Relaxed structures: CoNiSi2

In CoNiSi2, every Ni atom was replaced by Ru, Pd or Pt. Each began in the structure of CoNiSi2, and the atoms and the lattice relaxed within its symmetry.

CoRuSi2 (Pmm2), held on the lattice of CoNiSi2, spin-polarized, relaxed in PBE (VASP):
{"group": "Pmm2", "cell": {"a": 2.907, "b": 3.32, "c": 4.747}, "sites": [["Co", "1d", 0.5, 0.5, 0.3265], ["Ru", "1a", 0, 0, 0.6599], ["Si", "1a", 0, 0, 0.1548], ["Si", "1d", 0.5, 0.5, 0.8588]]}
